Computed properties of TiMo2ReTe8 (P-6m2)

The starting structure is that of MoTe2 (P6_3/mmc), with 1/4 of the Mo replaced by Ti and 1/4 of the Mo replaced by Re in one ordered arrangement.

How was it computed?
rev-vdW-DF2: plane-wave DFT (VASP), gave the structure
r2SCAN: meta-GGA DFT (GPAW), at the rev-vdW-DF2 geometry
LDA: plane-wave DFT (Quantum ESPRESSO), relaxed for itself

Computing times, on virtual CPUs of a shared server
Method | k-points | One run
rev-vdW-DF2 (VASP) | 10×10×1 | not given
LDA (Quantum ESPRESSO) | 10×10×1 | 2.8 min on 8 CPUs
r2SCAN (GPAW) | 10×10×1 | not given
One run is the wall time to compute the 12-atom cell from scratch, at fixed geometry with those k-points, plus any analysis of its bands, orbitals and charges, which differs between methods.

A machine-learned potential finds that this structure, once disturbed, distorts and gains at least 27 meV per atom. The density of states is a broadened average over interpolated bands, and can be 20% or more from the value at the Fermi level itself.

What does the calculation predict?
Property | rev-vdW-DF2 | r2SCAN | LDA
Formation energy (eV/atom) | −0.220 | n/a | n/a
Volume per atom (Å³) | 25.87 | n/a | 24.37
Density of states within 0.4 eV of E_F (states/eV per atom) | 0.42 | 0.33 | 0.45

It has no band gap in rev-vdW-DF2, and the states at the Fermi level are mainly Re d and Ti d.

Where are the atoms?
The crystal is hexagonal (P-6m2). Its primitive cell in extended XYZ format, in Å:
12
Lattice="3.6058 0 0 -1.8029 3.1227 0 0 0 27.5656" pbc="T T T"
Ti 1.803 1.041 13.783
Mo 0 2.082 20.741
Mo 0 2.082 6.825
Te 0 2.082 25.855
Te 1.803 1.041 18.943
Te 1.803 1.041 22.523
Te 0 2.082 1.711
Te 0 2.082 11.965
Te 1.803 1.041 5.043
Te 1.803 1.041 8.623
Te 0 2.082 15.6
Re 1.803 1.041 0